Relaxed structures from a DFT study of interstitial Ta in GeO2 (P3121)

They can include metastable forms and reference structures, such as a clean host or a free molecule. Learned potentials proposed many of the starting structures, and made any amorphous part.

A periodic cell (24 Ge, 48 O and 1 Ta atoms, charge +2, net moment 1 μB), relaxed in DD-RSH-CAM:
73
Lattice="-4.9875 -8.6387 0 -9.9751 0 0 0 0 -11.3487" pbc="T T T"
O -9.864 -5.223 -10.971
O -6.673 -0.43 -10.782
O -1.778 -0.385 -10.847
Ta -11.613 -4.778 -10.378
O -3.59 -4.536 -10.306
O -10.979 -3.013 -10.202
O -6.01 -3.02 -10.088
O -13.784 -7.494 -10.048
O -8.805 -7.453 -10.016
Ge -8.637 -3.397 -9.956
Ge -7.698 -0.025 -9.467
Ge -7.707 -8.633 -9.446
Ge -4.991 -4.15 -9.293
O -6.025 -5.489 -9.007
O -8.529 -1.457 -8.919
O -3.581 -1.35 -8.859
O -11.461 -5.551 -8.778
O -8.885 -3.827 -8.255
O -6.697 -8.071 -8.194
O -11.788 -8.17 -8.097
O -4.305 -3.718 -7.802
Ge -6.109 -6.561 -7.641
Ge -11.207 -6.694 -7.46
Ge -8.454 -2.396 -7.394
Ge -3.545 -2.239 -7.38
O -9.557 -6.83 -7.092
O -4.51 -6.778 -7.072
O -1.934 -2.583 -6.937
O -6.83 -2.471 -6.908
O -7.059 -5.985 -6.331
O -9.414 -1.758 -6.156
O -12.036 -6.089 -6.102
O -4.402 -1.521 -6.081
Ge -8.636 -6.301 -5.731
Ge -3.711 -6.257 -5.647
Ge -11.019 -1.998 -5.59
Ge -5.999 -1.854 -5.532
O -9.255 -4.842 -5.071
O -1.661 -0.476 -5.115
O -4.259 -4.762 -5.03
O -6.68 -0.361 -5.036
O -8.756 -7.458 -4.465
O -13.88 -7.424 -4.406
O -11.148 -3.056 -4.248
O -6.17 -2.967 -4.236
Ge -2.797 -0.101 -3.891
Ge -7.86 -0.016 -3.838
Ge -10.197 -4.377 -3.717
Ge -5.289 -4.345 -3.726
O -3.688 -1.476 -3.366
O -8.728 -1.424 -3.401
O -6.355 -5.618 -3.288
O -11.287 -5.573 -3.119
O -6.983 -8.26 -2.447
O -12.11 -8.165 -2.36
O -9.228 -3.911 -2.362
O -4.362 -3.952 -2.316
Ge -6.343 -6.742 -1.992
Ge -8.601 -2.358 -1.976
Ge -3.659 -2.432 -1.951
Ge -11.33 -6.743 -1.883
O -4.736 -7.116 -1.48
O -9.777 -7.241 -1.373
O -7.025 -2.536 -1.325
O -2.111 -2.771 -1.23
O -7.291 -6.109 -0.677
O -9.554 -1.583 -0.747
O -4.474 -1.649 -0.654
O -12.264 -6.054 -0.488
Ge -1.156 -1.81 -0.16
Ge -8.842 -6.556 -0.119
Ge -6.051 -1.893 -0.065
Ge -4.122 -6.401 -0.019

A periodic cell (24 Ge, 48 O and 1 Ta atoms, charge +1), relaxed in DD-RSH-CAM:
73
Lattice="-4.9875 -8.6387 0 -9.9751 0 0 0 0 -11.3487" pbc="T T T"
Ge -1.766 -1.998 -11.132
O -4.236 -4.728 -10.769
O -7.17 -0.843 -10.846
O -9.121 -4.838 -10.715
O -8.412 -7.513 -10.257
O -13.193 -7.31 -10.288
Ta -9.045 -0.41 -10.304
O -5.717 -8.307 -10.134
Ge -11.143 -7.83 -10.101
O -11.285 -3.269 -10.034
O -6.306 -3.196 -9.987
Ge -2.416 -0.056 -9.519
Ge -10.187 -4.419 -9.438
Ge -5.225 -4.377 -9.386
O -3.64 -1.233 -9.001
O -11.091 -5.781 -8.901
O -6.145 -5.702 -8.846
O -8.976 -1.329 -8.761
O -11.425 -8.228 -8.361
O -9.302 -3.921 -8.05
O -4.256 -3.796 -8.109
O -6.971 -8.178 -7.905
Ge -3.675 -2.251 -7.62
Ge -11.032 -6.807 -7.474
Ge -6.184 -6.73 -7.461
Ge -8.734 -2.437 -7.431
O -4.567 -7.048 -6.968
O -7.088 -2.546 -7.03
O -2.073 -2.477 -7.044
O -9.446 -6.835 -6.866
O -4.598 -1.664 -6.287
O -12.029 -6.217 -6.234
O -6.974 -5.964 -6.137
O -9.573 -1.801 -6.09
Ge -13.632 -6.396 -5.669
Ge -6.172 -1.974 -5.69
Ge -1.255 -1.932 -5.648
Ge -8.566 -6.197 -5.542
O -4.205 -4.84 -5.199
O -9.133 -4.658 -5.008
O -6.813 -0.524 -5.033
O -1.769 -0.424 -5.032
O -11.394 -3.085 -4.385
O -6.236 -3.116 -4.41
O -13.719 -7.383 -4.263
O -8.676 -7.28 -4.211
Ge -5.242 -4.41 -3.909
Ge -10.316 -4.281 -3.82
Ge -7.743 -8.62 -3.701
Ge -7.744 -0.017 -3.682
O -6.164 -5.752 -3.373
O -11.173 -5.712 -3.445
O -3.8 -1.265 -3.237
O -8.815 -1.205 -3.041
O -4.36 -3.935 -2.506
O -11.743 -8.155 -2.356
O -6.776 -8.219 -2.321
O -9.646 -3.761 -2.318
Ge -11.057 -6.616 -1.998
Ge -3.795 -2.414 -1.968
Ge -6.093 -6.688 -1.944
Ge -8.869 -2.354 -1.78
O -9.46 -6.802 -1.413
O -4.511 -6.956 -1.291
O -7.308 -2.86 -1.303
O -2.236 -2.684 -1.303
O -11.982 -5.766 -0.805
O -6.951 -5.901 -0.687
O -4.777 -1.839 -0.661
O -9.706 -1.631 -0.358
Ge -3.549 -6.08 -0.163
Ge -8.507 -6.267 -0.08
Ge -6.315 -2.252 -0.053

A periodic cell (24 Ge and 48 O atoms), relaxed in DD-RSH-CAM:
72
Lattice="-4.9875 -8.6387 0 -9.9751 0 0 0 0 -11.3487" pbc="T T T"
O -9.218 -4.797 -10.805
O -4.221 -4.784 -10.816
O -6.707 -0.469 -10.793
O -1.732 -0.476 -10.811
O -13.695 -7.378 -10.034
O -8.704 -7.379 -10.035
O -11.211 -3.067 -10.035
O -6.213 -3.066 -10.037
Ge -10.204 -4.336 -9.475
Ge -5.202 -4.33 -9.48
Ge -7.705 -0.011 -9.472
Ge -2.71 -0.01 -9.477
O -11.205 -5.613 -8.922
O -6.184 -5.623 -8.936
O -8.704 -1.295 -8.934
O -3.713 -1.291 -8.925
O -11.747 -8.181 -8.115
O -6.736 -8.184 -8.133
O -9.241 -3.862 -8.132
O -4.244 -3.862 -8.132
Ge -11.125 -6.679 -7.575
Ge -6.125 -6.68 -7.584
Ge -8.629 -2.358 -7.586
Ge -3.641 -2.357 -7.579
O -9.519 -6.911 -7.031
O -4.528 -6.92 -7.013
O -7.027 -2.584 -7.022
O -2.041 -2.588 -7.016
O -7.028 -6.05 -6.266
O -9.517 -1.738 -6.252
O -4.536 -1.729 -6.255
O -12.009 -6.057 -6.239
Ge -8.626 -6.294 -5.7
Ge -3.639 -6.288 -5.685
Ge -6.138 -1.958 -5.691
Ge -1.142 -1.97 -5.688
O -4.259 -4.783 -5.15
O -9.243 -4.795 -5.146
O -6.74 -0.454 -5.135
O -1.742 -0.464 -5.136
O -8.7 -7.361 -4.358
O -13.689 -7.347 -4.334
O -11.19 -3.037 -4.344
O -6.207 -3.024 -4.344
Ge -12.691 -8.629 -3.788
Ge -7.698 -8.631 -3.797
Ge -10.194 -4.319 -3.798
Ge -5.211 -4.308 -3.8
O -11.205 -5.579 -3.228
O -6.215 -5.574 -3.234
O -8.707 -1.263 -3.235
O -3.714 -1.263 -3.237
O -11.711 -8.169 -2.456
O -6.72 -8.162 -2.465
O -9.199 -3.856 -2.475
O -4.219 -3.852 -2.474
Ge -11.103 -6.668 -1.901
Ge -6.114 -6.661 -1.906
Ge -8.611 -2.351 -1.908
Ge -3.623 -2.35 -1.908
O -9.489 -6.888 -1.37
O -4.502 -6.887 -1.368
O -7.001 -2.563 -1.361
O -2.012 -2.571 -1.369
O -6.997 -6.07 -0.555
O -9.495 -1.768 -0.554
O -4.506 -1.758 -0.558
O -11.981 -6.078 -0.545
Ge -13.597 -6.292 -0.016
Ge -8.608 -6.297 -0.017
Ge -11.107 -1.982 -0.015
Ge -6.116 -1.974 -0.01

A periodic cell (24 Ge, 48 O and 1 Ta atoms, charge +4, net moment 1 μB), relaxed in HSE06:
73
Lattice="-4.9875 -8.6387 0 -9.9751 0 0 0 0 -11.3487" pbc="T T T"
Ge -13.608 -6.452 -11.272
Ge -6.015 -1.915 -11.331
Ge -1.138 -1.904 -11.331
Ta -10.13 -6.721 -11.011
O -1.818 -0.418 -10.778
O -9.28 -4.974 -10.697
O -4.107 -4.896 -10.666
O -6.58 -0.418 -10.677
O -6.359 -3.419 -10.345
O -13.922 -7.609 -10.003
O -11.245 -3.034 -9.984
O -9.092 -7.733 -9.898
Ge -5.217 -4.537 -9.386
Ge -2.848 -0.213 -9.398
Ge -7.819 -0.136 -9.398
Ge -10.251 -4.232 -9.3
O -11 -5.826 -9.068
O -8.643 -1.587 -8.978
O -3.798 -1.6 -8.986
O -6.394 -5.719 -8.926
O -11.809 -8.259 -8.078
O -6.927 -8.321 -8.022
O -4.402 -4.01 -7.971
O -9.283 -3.984 -7.92
Ge -11.184 -6.754 -7.521
Ge -6.24 -6.802 -7.545
Ge -3.692 -2.49 -7.493
Ge -8.607 -2.431 -7.441
O -4.577 -6.939 -7.078
O -6.975 -2.74 -6.986
O -2.026 -2.671 -7.023
O -9.602 -6.997 -6.854
O -12.098 -5.844 -6.387
O -4.501 -1.691 -6.184
O -9.526 -1.642 -6.206
O -7.029 -6.165 -6.116
Ge -3.735 -6.14 -5.774
Ge -8.675 -6.168 -5.661
Ge -6.142 -1.933 -5.68
Ge -1.197 -1.892 -5.71
O -6.902 -0.391 -5.404
O -4.319 -4.593 -5.245
O -1.825 -0.337 -5.194
O -9.12 -4.589 -5.137
O -13.684 -7.139 -4.343
O -11.246 -2.878 -4.261
O -6.255 -2.854 -4.204
O -8.85 -7.271 -4.114
Ge -12.73 -8.523 -3.974
Ge -5.236 -4.211 -3.82
Ge -10.162 -4.136 -3.804
Ge -7.618 -8.632 -3.718
O -11.01 -5.592 -3.355
O -6.24 -5.539 -3.297
O -3.75 -1.176 -3.156
O -8.818 -1.038 -3.247
Ge -10.249 -7.066 -2.909
O -11.434 -8.295 -2.796
O -6.671 -8.118 -2.377
O -4.244 -3.866 -2.419
O -9.177 -3.719 -2.412
Ge -5.967 -6.588 -1.947
Ge -3.554 -2.375 -1.899
Ge -8.684 -2.116 -1.936
O -9.435 -7.026 -1.352
O -4.344 -6.908 -1.429
O -1.915 -2.591 -1.379
O -7.04 -2.549 -1.306
O -6.775 -5.876 -0.538
O -4.402 -1.738 -0.487
O -9.448 -1.653 -0.448
Ge -7.596 -4.377 -0.258
O -11.879 -6.426 -0.184

A periodic cell (24 Ge, 48 O and 1 Ta atoms, charge +1), relaxed in HSE06:
73
Lattice="-4.9875 -8.6387 0 -9.9751 0 0 0 0 -11.3487" pbc="T T T"
Ge -4.289 -6.285 -11.18
O -9.722 -5.149 -10.941
O -6.64 -0.423 -10.771
O -1.764 -0.341 -10.818
Ta -11.556 -4.702 -10.324
O -3.278 -3.967 -10.187
O -6.002 -3.122 -10.16
O -10.732 -2.94 -10.23
Ge -8.613 -3.442 -10.074
O -13.838 -7.524 -9.973
O -8.833 -7.464 -9.946
Ge -4.946 -4.359 -9.511
Ge -7.709 -0.049 -9.448
Ge -2.75 -0.047 -9.388
O -6.172 -5.574 -9.022
O -8.58 -1.482 -8.934
O -3.695 -1.399 -8.883
O -11.469 -5.61 -8.76
O -8.919 -3.928 -8.325
O -6.731 -8.174 -8.079
O -11.775 -8.257 -8.035
O -4.46 -3.903 -7.868
Ge -6.137 -6.6 -7.617
Ge -3.663 -2.421 -7.464
Ge -11.195 -6.746 -7.432
Ge -8.517 -2.487 -7.444
O -9.52 -6.888 -7.065
O -4.499 -6.825 -7.074
O -2.006 -2.724 -7.015
O -6.888 -2.546 -6.9
O -7.02 -5.993 -6.237
O -9.483 -1.806 -6.197
O -12.005 -6.083 -6.056
O -4.423 -1.631 -6.105
Ge -8.635 -6.29 -5.684
Ge -11.118 -2.046 -5.667
Ge -3.718 -6.228 -5.647
Ge -6.047 -1.88 -5.537
O -1.727 -0.476 -5.205
O -9.282 -4.793 -5.081
O -4.24 -4.691 -5.044
O -6.646 -0.316 -5.05
O -13.908 -7.37 -4.35
O -8.786 -7.416 -4.363
O -11.25 -3.048 -4.248
O -6.238 -2.968 -4.188
Ge -2.799 -0.11 -3.894
Ge -12.827 -8.611 -3.828
Ge -10.243 -4.349 -3.698
Ge -5.279 -4.327 -3.698
O -8.726 -1.419 -3.472
O -3.735 -1.482 -3.383
O -6.344 -5.644 -3.297
O -11.34 -5.566 -3.094
O -6.897 -8.33 -2.45
O -12.11 -8.166 -2.302
O -4.326 -3.964 -2.266
O -9.239 -3.889 -2.338
Ge -6.293 -6.775 -1.979
Ge -8.557 -2.319 -2.002
Ge -3.608 -2.414 -1.925
Ge -11.354 -6.71 -1.794
O -9.76 -7.232 -1.351
O -4.702 -7.073 -1.357
O -6.939 -2.517 -1.414
O -1.994 -2.705 -1.293
O -9.462 -1.434 -0.782
O -7.236 -6.123 -0.646
O -4.413 -1.585 -0.627
O -12.239 -5.97 -0.382
Ge -1.065 -1.738 -0.167
Ge -8.804 -6.563 -0.07
Ge -6.016 -1.908 -0.062

A periodic cell (24 Ge, 48 O and 1 Ta atoms, charge +4, net moment 1 μB), relaxed in DD-RSH-CAM:
73
Lattice="-4.9875 -8.6387 0 -9.9751 0 0 0 0 -11.3487" pbc="T T T"
Ge -6.035 -1.931 -11.32
Ge -1.152 -1.925 -11.333
Ge -13.607 -6.467 -11.244
Ta -10.134 -6.759 -11.011
O -9.276 -5.017 -10.701
O -1.828 -0.476 -10.748
O -4.129 -4.946 -10.631
O -6.559 -0.451 -10.635
O -6.33 -3.436 -10.36
O -13.879 -7.634 -10.011
O -11.19 -3.076 -10.028
O -9.077 -7.754 -9.922
Ge -5.217 -4.524 -9.381
Ge -2.84 -0.202 -9.396
Ge -7.792 -0.134 -9.389
Ge -10.231 -4.265 -9.331
O -10.952 -5.84 -9.059
O -8.605 -1.563 -8.963
O -6.373 -5.682 -8.889
O -3.764 -1.565 -8.946
O -6.93 -8.261 -8.063
O -11.812 -8.215 -8.093
O -9.282 -3.952 -7.978
O -4.402 -3.957 -8.011
Ge -6.251 -6.779 -7.544
Ge -11.185 -6.739 -7.527
Ge -3.699 -2.474 -7.49
Ge -8.631 -2.427 -7.463
O -4.616 -6.903 -7.059
O -7.03 -2.731 -6.976
O -2.071 -2.645 -6.977
O -9.646 -6.964 -6.814
O -12.137 -5.861 -6.433
O -9.571 -1.671 -6.254
O -4.552 -1.732 -6.209
O -7.067 -6.216 -6.128
Ge -3.735 -6.156 -5.782
Ge -6.167 -1.966 -5.697
Ge -1.204 -1.902 -5.698
Ge -8.681 -6.194 -5.643
O -6.907 -0.445 -5.395
O -4.317 -4.645 -5.224
O -1.836 -0.383 -5.151
O -9.103 -4.632 -5.12
O -13.639 -7.175 -4.395
O -11.177 -2.897 -4.284
O -6.232 -2.891 -4.25
O -8.84 -7.279 -4.109
Ge -12.703 -8.535 -3.992
Ge -5.215 -4.209 -3.83
Ge -10.112 -4.133 -3.809
Ge -7.606 -8.613 -3.703
O -10.924 -5.575 -3.339
O -6.189 -5.511 -3.27
O -8.745 -1.03 -3.221
O -3.71 -1.136 -3.11
O -11.414 -8.253 -2.858
Ge -10.223 -7.061 -2.925
O -4.247 -3.803 -2.459
O -6.675 -8.042 -2.403
O -9.154 -3.68 -2.44
Ge -5.975 -6.547 -1.93
Ge -3.575 -2.349 -1.891
Ge -8.682 -2.107 -1.929
O -9.478 -7.046 -1.359
O -4.389 -6.865 -1.371
O -1.97 -2.572 -1.347
O -7.088 -2.53 -1.246
O -6.831 -5.823 -0.581
O -4.456 -1.756 -0.51
O -9.504 -1.657 -0.496
Ge -7.624 -4.367 -0.209
O -11.888 -6.458 -0.132

A periodic cell (24 Ge, 48 O and 1 Ta atoms, charge +4, atomic moments summing to 0.8 μB), relaxed in r2SCAN:
73
Lattice="-4.9875 -8.6387 0 -9.9751 0 0 0 0 -11.3487" pbc="T T T"
Ge -13.614 -6.414 -11.305
Ge -5.993 -1.897 -11.323
Ge -1.124 -1.887 -11.338
Ta -10.135 -6.733 -11.006
O -1.822 -0.374 -10.809
O -9.293 -4.967 -10.703
O -4.108 -4.825 -10.714
O -6.576 -0.353 -10.715
O -6.391 -3.397 -10.317
O -13.951 -7.556 -9.992
O -11.284 -3.003 -9.958
O -9.106 -7.721 -9.84
Ge -5.229 -4.544 -9.389
Ge -2.857 -0.239 -9.394
Ge -7.84 -0.121 -9.413
Ge -10.266 -4.224 -9.289
O -11.045 -5.834 -9.076
O -6.423 -5.755 -8.958
O -8.666 -1.609 -9.021
O -3.839 -1.648 -9.013
O -11.806 -8.306 -8.058
O -6.906 -8.394 -7.989
O -4.385 -4.08 -7.935
O -9.258 -4.023 -7.895
Ge -11.179 -6.771 -7.509
Ge -6.229 -6.832 -7.55
Ge -3.676 -2.524 -7.486
Ge -8.575 -2.438 -7.448
O -4.533 -6.965 -7.106
O -1.973 -2.709 -7.061
O -6.905 -2.721 -7.024
O -9.555 -7.025 -6.887
O -12.057 -5.826 -6.336
O -9.469 -1.619 -6.179
O -6.986 -6.137 -6.1
O -4.435 -1.665 -6.149
Ge -3.738 -6.114 -5.775
Ge -8.664 -6.154 -5.661
Ge -6.112 -1.889 -5.674
Ge -1.175 -1.883 -5.724
O -6.865 -0.311 -5.411
O -4.336 -4.542 -5.256
O -1.808 -0.297 -5.237
O -9.121 -4.549 -5.147
O -13.744 -7.104 -4.308
O -11.285 -2.852 -4.237
O -6.303 -2.813 -4.177
O -8.854 -7.271 -4.116
Ge -12.76 -8.505 -3.968
Ge -5.285 -4.208 -3.809
Ge -10.188 -4.138 -3.791
Ge -2.641 -0.011 -3.735
O -11.062 -5.611 -3.356
O -6.323 -5.55 -3.31
O -8.873 -1.064 -3.295
O -3.798 -1.208 -3.198
Ge -10.263 -7.09 -2.9
O -11.47 -8.331 -2.733
O -4.282 -3.91 -2.374
O -9.179 -3.758 -2.374
O -6.681 -8.176 -2.35
Ge -5.987 -6.61 -1.945
Ge -3.547 -2.394 -1.906
Ge -8.665 -2.123 -1.944
O -4.327 -6.94 -1.477
O -1.872 -2.609 -1.417
O -9.399 -7.057 -1.347
O -6.998 -2.565 -1.329
O -6.755 -5.893 -0.492
O -4.351 -1.704 -0.463
O -9.399 -1.635 -0.418
Ge -7.609 -4.374 -0.258
O -11.87 -6.381 -0.236

A periodic cell (24 Ge, 48 O and 1 Ta atoms, charge +3), relaxed in r2SCAN:
73
Lattice="-4.9875 -8.6387 0 -9.9751 0 0 0 0 -11.3487" pbc="T T T"
Ge -1.377 -2.197 -11.338
O -7.396 -0.812 -11.018
O -4.309 -4.566 -10.895
O -9.157 -4.689 -10.798
O -1.319 -0.522 -10.56
Ta -9.112 -0.381 -10.433
O -13.579 -7.246 -10.069
O -8.598 -7.359 -10.027
O -11.427 -3.278 -9.975
Ge -11.049 -7.699 -9.926
O -6.425 -3.068 -9.906
Ge -10.189 -4.41 -9.398
Ge -5.293 -4.329 -9.424
Ge -7.578 -8.604 -9.317
O -3.656 -1.327 -9.053
O -6.189 -5.768 -8.971
O -11.042 -5.892 -8.902
O -9.07 -1.271 -8.864
O -11.357 -8.292 -8.211
O -4.26 -3.926 -8.067
O -9.281 -3.929 -7.989
O -6.609 -8.241 -7.92
Ge -3.618 -2.362 -7.59
Ge -6.003 -6.644 -7.439
Ge -8.699 -2.358 -7.45
Ge -10.938 -6.845 -7.296
O -6.994 -2.515 -7.134
O -1.935 -2.543 -7.121
O -4.324 -6.917 -7.02
O -9.228 -6.897 -6.941
O -4.476 -1.644 -6.232
O -11.836 -6.012 -6.066
O -6.805 -5.852 -6.087
O -9.489 -1.642 -6.067
Ge -6.132 -1.921 -5.704
Ge -1.216 -1.877 -5.65
Ge -13.524 -6.249 -5.582
Ge -8.46 -6.13 -5.542
O -4.146 -4.653 -5.153
O -6.75 -0.357 -5.158
O -9.181 -4.572 -5.137
O -1.841 -0.316 -5.145
O -6.354 -3.045 -4.352
O -11.439 -2.998 -4.308
O -13.767 -7.302 -4.183
O -8.722 -7.154 -4.13
Ge -5.292 -4.357 -3.852
Ge -10.397 -4.34 -3.878
Ge -7.825 -8.613 -3.733
Ge -7.742 -0.012 -3.736
O -11.328 -5.762 -3.432
O -6.206 -5.787 -3.369
O -3.99 -1.249 -3.33
O -8.846 -1.306 -3.232
O -4.425 -3.945 -2.359
O -6.817 -8.353 -2.288
O -11.76 -8.285 -2.294
O -9.605 -3.971 -2.325
Ge -11.088 -6.688 -1.959
Ge -8.735 -2.511 -1.982
Ge -6.097 -6.792 -1.94
Ge -3.903 -2.323 -1.949
O -9.451 -6.933 -1.359
O -7.131 -2.961 -1.444
O -2.224 -2.54 -1.429
O -4.523 -7.201 -1.168
O -6.862 -5.98 -0.559
O -11.959 -5.83 -0.645
O -9.638 -1.821 -0.5
O -4.742 -1.643 -0.539
Ge -8.514 -6.209 -0.06
Ge -3.632 -6.062 -0.113
Ge -6.332 -2.207 -0.074

A periodic cell (24 Ge, 48 O and 1 Ta atoms, charge +2, net moment 1 μB), relaxed in DD-RSH-CAM:
73
Lattice="-4.9875 -8.6387 0 -9.9751 0 0 0 0 -11.3487" pbc="T T T"
O -7.371 -0.907 -10.975
O -9.165 -4.755 -10.779
O -4.27 -4.707 -10.848
Ta -9.12 -0.462 -10.37
O -1.091 -0.213 -10.3
O -13.482 -7.333 -10.208
O -8.504 -7.345 -10.088
Ge -11.135 -7.72 -9.953
O -11.286 -3.179 -10.047
O -6.311 -3.134 -10.02
Ge -10.192 -4.352 -9.465
Ge -5.213 -4.314 -9.449
Ge -7.483 -8.473 -9.293
O -3.534 -1.172 -9.006
O -11.026 -5.784 -8.923
O -6.078 -5.666 -8.86
O -8.97 -1.242 -8.769
O -11.38 -8.151 -8.251
O -4.205 -3.752 -8.195
O -9.297 -3.858 -8.092
O -6.803 -8.036 -7.8
Ge -3.616 -2.242 -7.641
Ge -8.715 -2.384 -7.452
Ge -10.95 -6.717 -7.395
Ge -6.044 -6.556 -7.382
O -7.063 -2.513 -7.09
O -2.018 -2.46 -7.071
O -4.432 -6.899 -6.939
O -9.327 -6.789 -6.908
O -4.567 -1.664 -6.331
O -11.909 -6.079 -6.156
O -6.897 -5.836 -6.081
O -9.543 -1.772 -6.096
Ge -6.143 -1.978 -5.732
Ge -13.516 -6.316 -5.592
Ge -1.22 -1.94 -5.646
Ge -8.494 -6.172 -5.532
O -4.156 -4.794 -5.117
O -6.762 -0.518 -5.073
O -9.171 -4.679 -5.032
O -1.766 -0.444 -5.032
O -6.263 -3.134 -4.466
O -11.39 -3.107 -4.404
O -13.645 -7.373 -4.25
O -8.662 -7.284 -4.236
Ge -5.292 -4.417 -3.893
Ge -10.353 -4.334 -3.837
Ge -7.704 -0.054 -3.717
Ge -2.793 -0.023 -3.727
O -6.185 -5.791 -3.371
O -11.221 -5.743 -3.4
O -3.86 -1.295 -3.284
O -8.793 -1.252 -3.122
O -4.489 -3.935 -2.45
O -11.723 -8.229 -2.363
O -9.616 -3.845 -2.359
O -6.85 -8.268 -2.319
Ge -11.094 -6.678 -1.974
Ge -6.151 -6.746 -1.955
Ge -3.848 -2.421 -1.99
Ge -8.833 -2.424 -1.887
O -2.239 -2.793 -1.476
O -7.28 -2.919 -1.379
O -9.518 -6.858 -1.324
O -4.599 -7.079 -1.244
O -6.968 -5.965 -0.657
O -12.044 -5.904 -0.742
O -4.793 -1.789 -0.675
O -9.76 -1.733 -0.491
Ge -3.649 -6.13 -0.163
Ge -8.542 -6.217 -0.064
Ge -6.346 -2.237 -0.122
Ge -1.617 -2.081 -0.015

A periodic cell (24 Ge, 48 O and 1 Ta atoms, charge +4, atomic moments summing to 0.9 μB), relaxed in r2SCAN:
73
Lattice="-4.9875 -8.6387 0 -9.9751 0 0 0 0 -11.3487" pbc="T T T"
Ge -1.11 -1.883 -11.346
O -6.766 -0.316 -10.924
O -1.766 -0.32 -10.872
O -9.287 -4.804 -10.761
O -4.077 -4.599 -10.785
O -6.433 -2.972 -9.97
O -8.867 -7.355 -9.894
O -11.328 -2.928 -9.917
O -13.494 -7.119 -9.714
Ge -7.339 -4.455 -9.726
Ge -2.785 -0.038 -9.457
Ge -12.596 -8.613 -9.429
Ge -10.343 -4.247 -9.397
Ta -3.977 -5.412 -9.102
O -5.96 -5.579 -8.856
O -3.749 -1.395 -8.926
O -8.733 -1.202 -8.863
O -11.446 -5.507 -8.802
O -8.866 -3.865 -8.377
O -11.469 -8.323 -8.093
O -6.725 -8.264 -8.072
O -3.76 -4.014 -7.922
Ge -10.985 -6.752 -7.517
Ge -8.438 -2.277 -7.499
Ge -3.365 -2.348 -7.498
Ge -6.156 -6.766 -7.429
O -9.275 -6.711 -7.163
O -4.376 -6.65 -7.182
O -6.784 -2.679 -7.067
O -1.654 -2.499 -7.11
O -11.844 -6.093 -6.137
O -6.875 -5.979 -6.062
O -9.248 -1.719 -6.055
O -4.254 -1.75 -6.105
Ge -5.942 -1.968 -5.666
Ge -13.494 -6.297 -5.602
Ge -8.583 -6.201 -5.603
Ge -10.944 -1.899 -5.593
O -9.196 -4.623 -5.169
O -6.671 -0.433 -5.214
O -1.655 -0.329 -5.167
O -4.111 -4.758 -4.999
O -13.875 -7.525 -4.422
O -8.833 -7.369 -4.315
O -11.294 -2.978 -4.247
O -6.146 -2.962 -4.208
Ge -7.801 -0.179 -3.88
Ge -5.286 -4.397 -3.757
Ge -10.275 -4.338 -3.792
Ge -2.772 -0.042 -3.832
O -11.306 -5.746 -3.5
O -8.844 -1.493 -3.351
O -3.807 -1.4 -3.343
O -6.45 -5.588 -3.233
O -11.899 -8.348 -2.423
O -6.87 -8.297 -2.339
O -9.354 -4.065 -2.306
O -4.199 -4.023 -2.224
Ge -11.187 -6.793 -2.089
Ge -6.3 -6.714 -1.875
Ge -8.656 -2.493 -1.911
Ge -3.614 -2.267 -1.846
O -9.582 -7.131 -1.446
O -4.595 -6.757 -1.417
O -6.975 -2.738 -1.413
O -1.994 -2.661 -1.323
Ge -3.669 -5.344 -1
O -11.978 -5.806 -0.821
O -7.145 -6.035 -0.452
O -9.401 -1.786 -0.46
O -4.517 -1.699 -0.465
Ge -8.825 -6.446 -0.051
Ge -6.215 -1.914 -0.056

A periodic cell (24 Ge, 48 O and 1 Ta atoms, charge +4, atomic moments summing to 0.9 μB), relaxed in r2SCAN:
73
Lattice="-4.9875 -8.6387 0 -9.9751 0 0 0 0 -11.3487" pbc="T T T"
Ge -12.423 -4.51 -11.08
O -7.038 -0.512 -11.093
O -9.147 -4.638 -10.911
O -1.775 -0.292 -10.889
O -4.185 -4.553 -10.836
O -13.928 -7.407 -10.021
O -11.147 -2.998 -10.045
O -8.814 -7.269 -9.934
O -6.318 -2.937 -9.882
Ge -7.79 -8.618 -9.46
Ge -9.955 -4.219 -9.406
Ge -5.21 -4.213 -9.401
O -6.244 -5.576 -8.992
O -11.15 -5.468 -9.004
O -3.728 -1.391 -8.998
O -8.933 -1.169 -8.637
Ge -13.487 -8.134 -8.458
O -6.674 -8.242 -8.134
O -11.801 -8.037 -8.039
O -4.116 -3.967 -8.043
O -8.983 -3.905 -8.011
Ge -6.204 -6.642 -7.611
Ge -10.985 -6.54 -7.582
Ge -3.488 -2.389 -7.546
Ge -8.473 -2.347 -7.368
O -4.392 -7.014 -7.233
O -1.777 -2.57 -7.151
O -9.329 -6.839 -7.117
O -6.77 -2.509 -7.034
O -11.886 -5.847 -6.224
O -6.859 -6.041 -6.114
O -4.26 -1.726 -6.106
O -9.321 -1.72 -5.957
Ge -13.499 -6.26 -5.7
Ge -11.055 -1.909 -5.665
Ge -8.553 -6.259 -5.625
Ge -5.919 -1.972 -5.578
O -4.337 -4.797 -5.249
O -1.749 -0.347 -5.21
O -9.152 -4.674 -5.142
O -6.496 -0.385 -5.035
O -13.774 -7.458 -4.458
O -8.862 -7.37 -4.29
O -11.349 -2.986 -4.288
O -6.265 -3.078 -4.243
Ge -10.289 -4.306 -3.854
Ge -7.75 -0.102 -3.856
Ge -2.858 -0.11 -3.865
Ge -5.3 -4.477 -3.791
O -6.333 -5.83 -3.353
O -11.334 -5.674 -3.395
O -3.863 -1.489 -3.402
O -8.751 -1.429 -3.32
O -4.263 -4.102 -2.391
O -6.984 -8.455 -2.347
O -12.003 -8.173 -2.275
O -9.501 -3.962 -2.294
Ge -6.26 -6.898 -1.96
Ge -11.013 -6.69 -2.028
Ge -3.784 -2.469 -1.959
Ge -8.61 -2.501 -1.94
O -4.619 -7.389 -1.536
O -9.431 -6.947 -1.385
O -7.008 -2.868 -1.364
O -2.196 -2.892 -1.08
O -9.457 -1.48 -0.654
O -12.139 -6.266 -0.601
O -4.568 -1.677 -0.594
O -6.893 -6.09 -0.532
Ta -13.275 -7.901 -0.355
Ge -1.125 -1.806 -0.06
Ge -8.55 -6.246 -0.001
Ge -6.193 -2.037 -0.028
